Relaxed structures: In2GaPSb2

In In2GaPSb2, every Ga atom was replaced by B or Al. Each began in the structure of In2GaPSb2, and the atoms and the lattice relaxed within its symmetry.

In2GaPSb2 (I-4m2), relaxed in PBEsol (VASP):
{"group": "I-4m2", "cell": {"a": 4.357, "c": 18.566}, "sites": [["Ga", "2b", 0, 0, 0.5], ["In", "4e", 0, 0, 0.1744], ["P", "2d", 0, 0.5, 0.75], ["Sb", "4f", 0, 0.5, 0.0811]]}

In2GaPSb2 (I-4m2), relaxed in PBE (Quantum ESPRESSO):
{"group": "I-4m2", "cell": {"a": 4.424, "c": 18.86}, "sites": [["Ga", "2b", 0, 0, 0.5], ["In", "4e", 0, 0, 0.1744], ["P", "2d", 0, 0.5, 0.75], ["Sb", "4f", 0, 0.5, 0.0811]]}

In2BPSb2 (I-4m2), relaxed in PBE (Quantum ESPRESSO):
{"group": "I-4m2", "cell": {"a": 4.143, "c": 18.547}, "sites": [["B", "2b", 0, 0, 0.5], ["In", "4e", 0, 0, 0.1681], ["P", "2d", 0, 0.5, 0.75], ["Sb", "4f", 0, 0.5, 0.0664]]}

In2AlPSb2 (I-4m2), relaxed in PBE (Quantum ESPRESSO):
{"group": "I-4m2", "cell": {"a": 4.425, "c": 18.852}, "sites": [["Al", "2b", 0, 0, 0.5], ["In", "4e", 0, 0, 0.1745], ["P", "2d", 0, 0.5, 0.75], ["Sb", "4f", 0, 0.5, 0.0811]]}

In2AlPSb2 (I-4m2), held on the lattice of In2GaPSb2, relaxed in PBEsol (VASP):
{"group": "I-4m2", "cell": {"a": 4.363, "c": 18.521}, "sites": [["Al", "2b", 0, 0, 0.5], ["In", "4e", 0, 0, 0.1749], ["P", "2d", 0, 0.5, 0.75], ["Sb", "4f", 0, 0.5, 0.0818]]}

In2AlPSb2 (I-4m2), held on the lattice of In2GaPSb2, relaxed in PBE (Quantum ESPRESSO):
{"group": "I-4m2", "cell": {"a": 4.429, "c": 18.812}, "sites": [["Al", "2b", 0, 0, 0.5], ["In", "4e", 0, 0, 0.1745], ["P", "2d", 0, 0.5, 0.75], ["Sb", "4f", 0, 0.5, 0.0811]]}
